Relaxed structures: MgGa

Films of MgGa with (11-20) faces were cut to different thicknesses. Each has the bulk's composition, and bare surfaces. The in-plane lattice was held at the bulk's, and all atoms relaxed.

MgGa (P-6m2), relaxed in r2SCAN:
{"group": "P-6m2", "cell": {"a": 3.162, "c": 4.462}, "sites": [["Ga", "1f", "2/3", "1/3", 0.5], ["Mg", "1a", 0, 0, 0]]}

MgGa (P-6m2), relaxed in r2SCAN+SOC:
{"group": "P-6m2", "cell": {"a": 3.162, "c": 4.462}, "sites": [["Ga", "1f", "2/3", "1/3", 0.5], ["Mg", "1a", 0, 0, 0]]}

The (11-20) surface of MgGa (P-6m2), 4.7 Å film, relaxed in r2SCAN:
6
Lattice="4.4618 0 0 0 5.4775 0 0 0 16.1553" pbc="T T F"
Mg 0 2.837 6.49
Ga 2.231 4.449 6.662
Mg 0 0.068 8.078
Ga 2.231 1.794 8.078
Ga 2.231 4.449 9.493
Mg 0 2.837 9.665

The (11-20) surface of MgGa (P-6m2), 4.7 Å film, relaxed in PBEsol:
6
Lattice="4.4775 0 0 0 5.4516 0 0 0 16.1553" pbc="T T F"
Mg 0 2.802 6.457
Ga 2.239 4.435 6.666
Mg 0 0.069 8.078
Ga 2.239 1.813 8.078
Ga 2.239 4.435 9.489
Mg 0 2.802 9.698

The (11-20) surface of MgGa (P-6m2), 4.7 Å film, relaxed in r2SCAN+SOC:
6
Lattice="4.4614 0 0 0 5.4769 0 0 0 16.1553" pbc="T T F"
Mg 0 2.837 6.489
Ga 2.231 4.447 6.662
Mg 0 0.068 8.078
Ga 2.231 1.795 8.078
Ga 2.231 4.447 9.493
Mg 0 2.837 9.666

The (11-20) surface of MgGa (P-6m2), 6.3 Å film, relaxed in r2SCAN:
8
Lattice="4.4618 0 0 0 5.4775 0 0 0 17.7329" pbc="T T F"
Mg 0 2.881 6.56
Ga 2.231 4.428 6.814
Mg 0 0.064 8.048
Ga 2.231 1.757 8.039
Mg 0 2.802 9.685
Ga 2.231 4.495 9.694
Ga 2.231 1.689 10.918
Mg 0 0.142 11.173

The (11-20) surface of MgGa (P-6m2), 6.3 Å film, relaxed in PBEsol:
8
Lattice="4.4775 0 0 0 5.4516 0 0 0 17.7329" pbc="T T F"
Mg 0 2.851 6.547
Ga 2.239 4.409 6.811
Mg 0 0.066 8.044
Ga 2.239 1.76 8.052
Mg 0 2.792 9.689
Ga 2.239 4.485 9.681
Ga 2.239 1.683 10.922
Mg 0 0.125 11.186

The (11-20) surface of MgGa (P-6m2), 6.3 Å film, relaxed in r2SCAN+SOC:
8
Lattice="4.4614 0 0 0 5.4769 0 0 0 17.7329" pbc="T T F"
Mg 0 2.881 6.56
Ga 2.231 4.427 6.817
Mg 0 0.064 8.049
Ga 2.231 1.756 8.037
Mg 0 2.802 9.684
Ga 2.231 4.494 9.696
Ga 2.231 1.688 10.915
Mg 0 0.143 11.173

The (11-20) surface of MgGa (P-6m2), 7.9 Å film, relaxed in r2SCAN:
10
Lattice="4.4618 0 0 0 5.4775 0 0 0 19.3106" pbc="T T F"
Mg 0 2.838 6.659
Ga 2.231 4.357 7.052
Mg 0 0.102 8.047
Ga 2.231 1.751 8.06
Mg 0 2.811 9.655
Ga 2.231 4.651 9.655
Mg 0 0.102 11.264
Ga 2.231 1.751 11.25
Ga 2.231 4.357 12.258
Mg 0 2.838 12.652

The (11-20) surface of MgGa (P-6m2), 7.9 Å film, relaxed in PBEsol:
10
Lattice="4.4775 0 0 0 5.4516 0 0 0 19.3106" pbc="T T F"
Mg 0 2.805 6.605
Ga 2.239 4.358 7.026
Mg 0 0.101 8.043
Ga 2.239 1.748 8.04
Mg 0 2.793 9.655
Ga 2.239 4.622 9.655
Mg 0 0.101 11.267
Ga 2.239 1.748 11.271
Ga 2.239 4.358 12.285
Mg 0 2.805 12.705

The (11-20) surface of MgGa (P-6m2), 7.9 Å film, relaxed in r2SCAN+SOC:
10
Lattice="4.4614 0 0 0 5.4769 0 0 0 19.3106" pbc="T T F"
Mg 0 2.838 6.659
Ga 2.231 4.357 7.052
Mg 0 0.103 8.046
Ga 2.231 1.751 8.06
Mg 0 2.811 9.655
Ga 2.231 4.651 9.655
Mg 0 0.103 11.264
Ga 2.231 1.751 11.251
Ga 2.231 4.357 12.258
Mg 0 2.838 12.652

The (11-20) surface of MgGa (P-6m2), 9.5 Å film, relaxed in r2SCAN:
12
Lattice="4.4618 0 0 0 5.4775 0 0 0 20.8882" pbc="T T F"
Mg 0 2.859 6.587
Ga 2.231 4.408 6.997
Ga 2.231 1.738 8.018
Mg 0 0.068 8.106
Mg 0 2.79 9.622
Ga 2.231 4.568 9.784
Ga 2.231 1.829 11.104
Mg 0 0.051 11.267
Mg 0 2.807 12.782
Ga 2.231 4.477 12.87
Ga 2.231 1.67 13.891
Mg 0 0.121 14.301

The (11-20) surface of MgGa (P-6m2), 9.5 Å film, relaxed in PBEsol:
12
Lattice="4.4775 0 0 0 5.4516 0 0 0 20.8882" pbc="T T F"
Mg 0 2.828 6.568
Ga 2.239 4.404 6.965
Ga 2.239 1.743 8.042
Mg 0 0.065 8.092
Mg 0 2.771 9.633
Ga 2.239 4.543 9.761
Ga 2.239 1.817 11.127
Mg 0 0.045 11.255
Mg 0 2.791 12.796
Ga 2.239 4.469 12.846
Ga 2.239 1.678 13.923
Mg 0 0.102 14.32

The (11-20) surface of MgGa (P-6m2), 9.5 Å film, relaxed in r2SCAN+SOC:
12
Lattice="4.4614 0 0 0 5.4769 0 0 0 20.8882" pbc="T T F"
Mg 0 2.859 6.586
Ga 2.231 4.408 6.997
Ga 2.231 1.738 8.016
Mg 0 0.068 8.106
Mg 0 2.79 9.621
Ga 2.231 4.568 9.784
Ga 2.231 1.829 11.104
Mg 0 0.051 11.267
Mg 0 2.807 12.782
Ga 2.231 4.476 12.872
Ga 2.231 1.669 13.891
Mg 0 0.121 14.302
